Crystal record: Mo3Re2S7Te3 (Cm)

The starting structure is that of MoS2 (R3m), with 2/5 of the Mo replaced by Re and 3/10 of the S replaced by Te in one ordered arrangement.

How was it computed?
Our DFT code relaxed the cell in r2SCAN+D3(BJ), with our DFT code's soft PAW datasets, plane waves to 500 eV, Gaussian smearing of 0.1 eV. That geometry also served for the hybrid HSE06+D3(BJ) (our DFT code) and SOGGA (VASP). A copy was also relaxed with rVV10 (our DFT code).

Computing times, on virtual CPUs of a shared AMD EPYC server
Method | k-points | One run
r2SCAN+D3(BJ) (our DFT code) | 10×10×10 | 3.8 min on 8 CPUs
r2SCAN+D3(BJ) (VASP) | 10×10×10 | not given
rVV10 (our DFT code) | 10×10×10 | 2.4 min on 8 CPUs
SOGGA (VASP) | 10×10×10 | not given
r2SCAN (our DFT code) | 10×10×10 | 3.4 min on 8 CPUs
HSE06+D3(BJ) (our DFT code) | 6×6×6 | 77 s on 16 CPUs
One run is the wall time to compute the 15-atom cell from scratch, at fixed geometry with those k-points, plus any analysis of its bands, orbitals and charges, which differs between methods.

Spin-orbit coupling is left out of the properties listed below, though the crystal holds Re and Te. The formation energy's elemental references include the S8 molecule. SOGGA is a GGA for solids, which keeps the gradient expansion to second order. SOGGA typically makes a semiconductor's gap 1.2 eV too narrow. The density of states is a broadened average over interpolated bands, and can be 20% or more from the value at the Fermi level itself.

Where are the atoms?
The crystal is monoclinic (Cm). Its primitive cell in extended XYZ format, in Å:
15
Lattice="0 -3.2189 0 -6.5697 1.6095 -0.0035 -1.9459 1.6095 -14.331" pbc="T T T"
S -6.573 0 -12.664
S -3.088 1.609 -12.367
S -6.389 1.609 -9.844
S -6.26 0 -6.915
S -5.488 1.609 -3.968
S -4.979 0 -1.142
S -1.448 -1.609 -0.66
Mo -8.31 0 -14.333
Mo -8.036 1.609 -11.614
Mo -6.807 0 -2.73
Te -3.228 0 -9.513
Te -2.638 -1.609 -6.502
Te -2.337 0 -3.336
Re -1.219 -1.609 -8.871
Re -0.739 0 -5.43

What does the calculation predict?
Method | Band gap (eV) | Formation energy (eV/atom) | Volume per atom (Å³) | Density of states within 0.4 eV of E_F (states/eV per atom)
r2SCAN+D3(BJ) | 0.14 | −0.616 | 20.20 | n/a
HSE06+D3(BJ) | 0.55 | n/a | n/a | n/a
rVV10 | 0.00 | −0.519 | 20.96 | 0.23
SOGGA | 0.00 | n/a | n/a | 0.20